Computed properties of Ta2OsIr2NiZn2 (P-4m2)

Ta2OsIr2NiZn2 was derived from Ta2FeIr2NiZn2 (P-4m2) by replacing Fe by Os.

How was it computed?
The geometry is from PBEsol (VASP, 500 eV cutoff) under symmetry constraints. Values from the machine-learned potential PET-OMat-S, r2SCAN (GPAW) and SCAN+rVV10 (VASP) follow a separate relaxation.

Computing times, on virtual CPUs of a shared Intel Xeon server
Method | k-points | One run
PBEsol (VASP) | 9×9×5 | not given
r2SCAN (GPAW) | 9×9×5 | 5.6 min on 8 CPUs
SCAN+rVV10 (VASP) | 9×9×5 | not given
MS0 (VASP) | 9×9×5 | not given
PET-OMat-S | n/a | under 1 s on 1 CPU
PBEsol+DMFT (w2dynamics) | 10×10×6 | not given
One run is the wall time to compute the 8-atom cell from scratch, at fixed geometry with those k-points, plus any analysis of its bands, orbitals and charges, which differs between methods. DMFT's k-points and times are for primitive cells, which can have fewer atoms, and one run covers its bands and all the iterations of its loop.

The properties listed below are for a state with no moment on Ni. SCAN+rVV10 is the meta-GGA SCAN with nonlocal correlation for dispersion forces. The density of states is a broadened average over interpolated bands, and can be 20% or more from the value at the Fermi level itself.

What does the calculation predict?
Formation energy (eV/atom): PBEsol gives −0.364, PET-OMat-S gives −0.388, r2SCAN gives −0.437, SCAN+rVV10 gives −0.444
Volume per atom (Å³): PBEsol gives 14.31, PET-OMat-S gives 14.79, r2SCAN gives 14.47, SCAN+rVV10 gives 14.07
Bulk modulus (GPa): PET-OMat-S gives 228
Density of states at E_F (states/eV per atom): PBEsol gives 0.47, r2SCAN gives 0.32, SCAN+rVV10 gives 0.45

It has no band gap in PBEsol. Dynamical mean-field theory (PBEsol+DMFT in w2dynamics; U = 8.5 eV and J = 0.93 eV on Ni d) describes the paramagnet at 600 K. Such results depend on U and J. The paramagnet is a Fermi liquid. It has a mass enhancement of 1.1 and no large unscreened d moment.

What is known of its stability?
At 0 K, PET-OMat-S finds no imaginary vibration in a supercell of 64 atoms.

Where are the atoms?
data_Ta2OsIr2NiZn2
_symmetry_space_group_name_H-M 'P-4m2'
_symmetry_Int_Tables_number 115
_cell_length_a 4.134
_cell_length_b 4.134
_cell_length_c 6.702
_cell_angle_alpha 90
_cell_angle_beta 90
_cell_angle_gamma 90
loop_
_atom_site_label
_atom_site_fract_x
_atom_site_fract_y
_atom_site_fract_z
Os1 0 0 0
Ni1 0.5 0.5 0.5
Zn1 0.5 0 0.2585
Ta1 0 0.5 0.2488
Ir1 0.5 0.5 0
Ir2 0 0 0.5